Relaxed structures: GaB7N4P4

In GaB7N4P4, every P atom was replaced by As or Sb. Each began in the structure of GaB7N4P4, and the atoms and the lattice relaxed within its symmetry.

GaB7N4P4 (Pmm2), unstable to distortion according to a learned potential, relaxed in rev-vdW-DF2 (VASP):
{"group": "Pmm2", "cell": {"a": 5.906, "b": 6.705, "c": 5.136}, "sites": [["B", "1a", 0, 0, 0.5675], ["B", "1c", 0.5, 0, 0.4973], ["B", "1d", 0.5, 0.5, 0.5539], ["B", "2e", 0.2122, 0, 0.9908], ["B", "2f", 0.2275, 0.5, 0.9636], ["Ga", "1b", 0, 0.5, 0.4669], ["N", "1a", 0, 0, 0.8485], ["N", "1b", 0, 0.5, 0.0882], ["N", "2f", 0.2721, 0.5, 0.6807], ["P", "1c", 0.5, 0, 0.8445], ["P", "1d", 0.5, 0.5, 0.1746], ["P", "2e", 0.2342, 0, 0.3442]]}

GaB7N4As4 (Pmm2), held on the lattice of GaB7N4P4, relaxed in rev-vdW-DF2 (VASP):
{"group": "Pmm2", "cell": {"a": 5.906, "b": 6.706, "c": 5.136}, "sites": [["As", "1c", 0.5, 0, 0.8484], ["As", "1d", 0.5, 0.5, 0.1775], ["As", "2e", 0.2311, 0, 0.3415], ["B", "1a", 0, 0, 0.5777], ["B", "1c", 0.5, 0, 0.4956], ["B", "1d", 0.5, 0.5, 0.5643], ["B", "2e", 0.2058, 0, 0.985], ["B", "2f", 0.2216, 0.5, 0.96], ["Ga", "1b", 0, 0.5, 0.4648], ["N", "1a", 0, 0, 0.8487], ["N", "1b", 0, 0.5, 0.0878], ["N", "2f", 0.2694, 0.5, 0.6812]]}
